Relaxed structures: TaW3Se4Te4

One point defect at a time was put into TaW3Se4Te4: Te-on-Se antisite (site 1 of 4); Se vacancy (site 3 of 4). The perfect cell has 36 atoms. Its lattice was held, and the atoms relaxed.

A neutral Te-on-Se antisite (site 1 of 4) in TaW3Se4Te4 (P3m1), 36-atom cell, relaxed in r2SCAN+rVV10:
{"group": "P31m", "cell": {"a": 5.985, "c": 27.259}, "sites": [["Se", "1a", 0, 0, 0.3075], ["Se", "2b", "1/3", "2/3", 0.3075], ["Se", "2b", "1/3", "2/3", 0.8104], ["Se", "3c", 0, 0.3335, 0.1923], ["Se", "3c", 0, 0.3336, 0.6914], ["Ta", "1a", 0, 0, 0.6319], ["Ta", "2b", "1/3", "2/3", 0.6319], ["Te", "1a", 0, 0, 0.4336], ["Te", "1a", 0, 0, 0.805], ["Te", "1a", 0, 0, 0.9342], ["Te", "2b", "1/3", "2/3", 0.4336], ["Te", "2b", "1/3", "2/3", 0.9389], ["Te", "3c", 0, 0.3329, 0.0662], ["Te", "3c", 0, 0.3333, 0.5614], ["W", "1a", 0, 0, 0.1339], ["W", "2b", "1/3", "2/3", 0.1338], ["W", "3c", 0, 0.3333, 0.3659], ["W", "3c", 0, 0.3481, 0.87]]}

A neutral Te-on-Se antisite (site 1 of 4) in TaW3Se4Te4 (P3m1), 36-atom cell, relaxed in rVV10:
{"group": "P31m", "cell": {"a": 6.078, "c": 27.386}, "sites": [["Se", "1a", 0, 0, 0.3064], ["Se", "2b", "1/3", "2/3", 0.3064], ["Se", "2b", "1/3", "2/3", 0.8095], ["Se", "3c", 0, 0.3335, 0.1934], ["Se", "3c", 0, 0.3335, 0.6922], ["Ta", "1a", 0, 0, 0.632], ["Ta", "2b", "1/3", "2/3", 0.632], ["Te", "1a", 0, 0, 0.4342], ["Te", "1a", 0, 0, 0.8041], ["Te", "1a", 0, 0, 0.9351], ["Te", "2b", "1/3", "2/3", 0.4342], ["Te", "2b", "1/3", "2/3", 0.9398], ["Te", "3c", 0, 0.3329, 0.0656], ["Te", "3c", 0, 0.3335, 0.5607], ["W", "1a", 0, 0, 0.1341], ["W", "2b", "1/3", "2/3", 0.134], ["W", "3c", 0, 0.3333, 0.3656], ["W", "3c", 0, 0.3479, 0.8699]]}

A neutral Se vacancy (site 3 of 4) in TaW3Se4Te4 (P3m1), 36-atom cell, relaxed in r2SCAN+rVV10:
{"group": "P31m", "cell": {"a": 5.985, "c": 27.259}, "sites": [["Se", "1a", 0, 0, 0.8111], ["Se", "2b", "1/3", "2/3", 0.3028], ["Se", "2b", "1/3", "2/3", 0.8111], ["Se", "3c", 0, 0.3323, 0.1909], ["Se", "3c", 0, 0.3343, 0.6973], ["Ta", "1a", 0, 0, 0.6385], ["Ta", "2b", "1/3", "2/3", 0.6376], ["Te", "1a", 0, 0, 0.369], ["Te", "1a", 0, 0, 0.9372], ["Te", "2b", "1/3", "2/3", 0.4435], ["Te", "2b", "1/3", "2/3", 0.9372], ["Te", "3c", 0, 0.3316, 0.5675], ["Te", "3c", 0, 0.3337, 0.0648], ["W", "1a", 0, 0, 0.1322], ["W", "2b", "1/3", "2/3", 0.1325], ["W", "3c", 0, 0.3333, 0.8697], ["W", "3c", 0, 0.4344, 0.3684]]}

A neutral Se vacancy (site 3 of 4) in TaW3Se4Te4 (P3m1), 36-atom cell, relaxed in rVV10:
{"group": "P31m", "cell": {"a": 6.078, "c": 27.386}, "sites": [["Se", "1a", 0, 0, 0.8102], ["Se", "2b", "1/3", "2/3", 0.3016], ["Se", "2b", "1/3", "2/3", 0.8102], ["Se", "3c", 0, 0.3321, 0.1924], ["Se", "3c", 0, 0.3345, 0.6977], ["Ta", "1a", 0, 0, 0.6383], ["Ta", "2b", "1/3", "2/3", 0.6372], ["Te", "1a", 0, 0, 0.369], ["Te", "1a", 0, 0, 0.938], ["Te", "2b", "1/3", "2/3", 0.4445], ["Te", "2b", "1/3", "2/3", 0.938], ["Te", "3c", 0, 0.3311, 0.5663], ["Te", "3c", 0, 0.3337, 0.0645], ["W", "1a", 0, 0, 0.1328], ["W", "2b", "1/3", "2/3", 0.1331], ["W", "3c", 0, 0.3333, 0.8696], ["W", "3c", 0, 0.4348, 0.3683]]}
